Relaxed structures: VSn2PtS8

Sheets with different numbers of (100) layers were taken from layered VSn2PtS8, stacked as in the bulk. Indices refer to the conventional cell of the ordered crystal (Cm). Each sheet stands free in vacuum, and its atoms and in-plane lattice relaxed.

VSn2PtS8 (Cm), spin-polarized, relaxed in rVV10:
{"group": "Cm", "cell": {"a": 13.035, "b": 3.619, "c": 12.482, "beta": 118.37}, "sites": [["Pt", "2a", 0.0007, 0.5, 0.7589], ["S", "2a", 0.1153, 0, 0.7384], ["S", "2a", 0.1207, 0, 0.2138], ["S", "2a", 0.1248, 0.5, 0.4777], ["S", "2a", 0.1309, 0.5, 0.9814], ["S", "2a", 0.3601, 0.5, 0.2646], ["S", "2a", 0.3736, 0, 0.5413], ["S", "2a", 0.3858, 0, 0.005], ["S", "2a", 0.3863, 0.5, 0.783], ["Sn", "2a", 0.4899, 0, 0.2383], ["Sn", "2a", 0.4953, 0.5, 0.5011], ["V", "2a", 0.0164, 0, 0.9964]]}

A sheet of VSn2PtS8 (Cm), 1 layer, spin-polarized, unstable to distortion according to a learned potential, relaxed in r2SCAN+D3(BJ):
12
Lattice="3.551 0 0 0 12.0604 0 0 0 16.1082" pbc="T T F"
S 1.775 6.976 6.484
S 1.775 0.942 6.559
S 0 10.237 6.556
S 0 3.738 6.732
Sn 1.775 9.151 7.941
V 0 0.281 8.041
Sn 0 5.997 8.006
Pt 1.775 2.837 8.051
S 1.775 11.281 9.3
S 1.775 4.809 9.415
S 0 2.028 9.484
S 0 8.056 9.463

A sheet of VSn2PtS8 (Cm), 1 layer, spin-polarized, unstable to distortion according to a learned potential, relaxed in rVV10:
12
Lattice="3.6025 0 0 0 12.305 0 0 0 16.1082" pbc="T T F"
S 1.801 7.129 6.448
S 1.801 0.945 6.556
S 0 10.471 6.552
S 0 3.815 6.697
Sn 1.801 9.334 7.944
Pt 1.801 2.9 8.047
Sn 0 6.119 7.995
V 0 0.282 8.052
S 1.801 11.52 9.322
S 1.801 4.898 9.43
S 0 2.057 9.496
S 0 8.209 9.494

A sheet of VSn2PtS8 (Cm), 2 layers, spin-polarized, relaxed in r2SCAN+D3(BJ):
24
Lattice="3.5509 0 0 0 12.1408 0 0 0 21.8461" pbc="T T F"
S 1.775 6.976 6.44
S 0 10.275 6.523
S 1.775 0.908 6.569
S 0 3.707 6.718
Sn 1.775 9.163 7.884
Pt 1.775 2.815 8.045
Sn 0 5.989 7.963
V 0 0.236 8.05
S 1.775 11.297 9.268
S 1.775 4.813 9.376
S 0 8.071 9.401
S 0 1.999 9.479
S 0 10.214 12.219
S 0 4.12 12.413
S 1.775 7.232 12.396
S 1.775 0.941 12.459
V 1.775 9.314 13.516
Pt 0 12.105 13.729
Sn 1.775 3.067 13.882
Sn 0 6.221 13.908
S 0 8.442 15.043
S 1.775 11.13 15.016
S 0 1.814 15.227
S 1.775 5.126 15.396

A sheet of VSn2PtS8 (Cm), 2 layers, spin-polarized, relaxed in rVV10:
24
Lattice="3.6099 0 0 0 12.4036 0 0 0 21.8461" pbc="T T F"
S 1.805 7.16 6.436
S 0 10.55 6.549
S 1.805 0.943 6.614
S 0 3.813 6.728
Sn 1.805 9.379 7.909
Sn 0 6.141 7.986
V 0 0.254 8.104
Pt 1.805 2.913 8.087
S 1.805 11.57 9.328
S 1.805 4.943 9.432
S 0 2.052 9.53
S 0 8.263 9.46
S 0 10.403 12.151
S 1.805 0.952 12.383
S 0 4.213 12.377
S 1.805 7.394 12.358
V 1.805 9.463 13.428
Pt 0 12.347 13.667
Sn 1.805 3.105 13.854
Sn 0 6.329 13.94
S 1.805 11.315 14.949
S 0 8.636 15.006
S 0 1.802 15.209
S 1.805 5.196 15.434
